Relaxed structures: NpAs

In NpAs, every Np atom was replaced by Y, Sn or Yb. Each began in the structure of NpAs, and the atoms and the lattice relaxed within its symmetry.

NpAs (Fm-3m), spin-polarized, relaxed in PBEsol (VASP):
{"group": "Fm-3m", "cell": {"a": 5.707}, "sites": [["As", "4a", 0, 0, 0], ["Np", "4b", 0, 0, 0.5]]}

NpAs (Fm-3m), spin-polarized, relaxed in LDA (our DFT code):
{"group": "Fm-3m", "cell": {"a": 5.665}, "sites": [["As", "4a", 0, 0, 0], ["Np", "4b", 0, 0, 0.5]]}

NpAs (Fm-3m), spin-polarized, relaxed in SCAN+rVV10 (VASP):
{"group": "Fm-3m", "cell": {"a": 5.757}, "sites": [["As", "4a", 0, 0, 0], ["Np", "4b", 0, 0, 0.5]]}

NpAs (Fm-3m), spin-polarized, relaxed in HISS (our DFT code):
{"group": "Fm-3m", "cell": {"a": 5.811}, "sites": [["As", "4a", 0, 0, 0], ["Np", "4b", 0, 0, 0.5]]}

NpAs (Fm-3m), spin-polarized, relaxed in HSE06 (our DFT code):
{"group": "Fm-3m", "cell": {"a": 5.83}, "sites": [["As", "4a", 0, 0, 0], ["Np", "4b", 0, 0, 0.5]]}

YAs (Fm-3m), relaxed in SCAN+rVV10 (VASP):
{"group": "Fm-3m", "cell": {"a": 5.801}, "sites": [["As", "4a", 0, 0, 0], ["Y", "4b", 0, 0, 0.5]]}

SnAs (Fm-3m), relaxed in SCAN+rVV10 (VASP):
{"group": "Fm-3m", "cell": {"a": 5.73}, "sites": [["As", "4a", 0, 0, 0], ["Sn", "4b", 0, 0, 0.5]]}

SnAs (Fm-3m), relaxed in HSE06 (our DFT code):
{"group": "Fm-3m", "cell": {"a": 5.733}, "sites": [["As", "4a", 0, 0, 0], ["Sn", "4b", 0, 0, 0.5]]}

YbAs (Fm-3m), relaxed in PBEsol (VASP) (doubtful):
{"group": "Fm-3m", "cell": {"a": 5.642}, "sites": [["As", "4a", 0, 0, 0], ["Yb", "4b", 0, 0, 0.5]]}

YbAs (Fm-3m), relaxed in LDA (our DFT code):
{"group": "Fm-3m", "cell": {"a": 5.623}, "sites": [["As", "4a", 0, 0, 0], ["Yb", "4b", 0, 0, 0.5]]}

YbAs (Fm-3m), relaxed in r2SCAN (our DFT code):
{"group": "Fm-3m", "cell": {"a": 5.773}, "sites": [["As", "4a", 0, 0, 0], ["Yb", "4b", 0, 0, 0.5]]}

YbAs (Fm-3m), relaxed in SCAN+rVV10 (VASP):
{"group": "Fm-3m", "cell": {"a": 5.66}, "sites": [["As", "4a", 0, 0, 0], ["Yb", "4b", 0, 0, 0.5]]}

YbAs (Fm-3m), relaxed in HISS (our DFT code):
{"group": "Fm-3m", "cell": {"a": 5.885}, "sites": [["As", "4a", 0, 0, 0], ["Yb", "4b", 0, 0, 0.5]]}

YbAs (Fm-3m), relaxed in HSE06 (our DFT code):
{"group": "Fm-3m", "cell": {"a": 5.882}, "sites": [["As", "4a", 0, 0, 0], ["Yb", "4b", 0, 0, 0.5]]}

YAs (Fm-3m), held on the lattice of NpAs, relaxed in PBEsol (VASP):
{"group": "Fm-3m", "cell": {"a": 5.707}, "sites": [["As", "4a", 0, 0, 0], ["Y", "4b", 0, 0, 0.5]]}

YAs (Fm-3m), held on the lattice of NpAs, relaxed in LDA (our DFT code):
{"group": "Fm-3m", "cell": {"a": 5.666}, "sites": [["As", "4a", 0, 0, 0], ["Y", "4b", 0, 0, 0.5]]}

YAs (Fm-3m), held on the lattice of NpAs, relaxed in r2SCAN (our DFT code):
{"group": "Fm-3m", "cell": {"a": 5.882}, "sites": [["As", "4a", 0, 0, 0], ["Y", "4b", 0, 0, 0.5]]}

YAs (Fm-3m), held on the lattice of NpAs, relaxed in SCAN+rVV10 (VASP):
{"group": "Fm-3m", "cell": {"a": 5.758}, "sites": [["As", "4a", 0, 0, 0], ["Y", "4b", 0, 0, 0.5]]}

YAs (Fm-3m), held on the lattice of NpAs, relaxed in HSE06 (our DFT code):
{"group": "Fm-3m", "cell": {"a": 5.829}, "sites": [["As", "4a", 0, 0, 0], ["Y", "4b", 0, 0, 0.5]]}
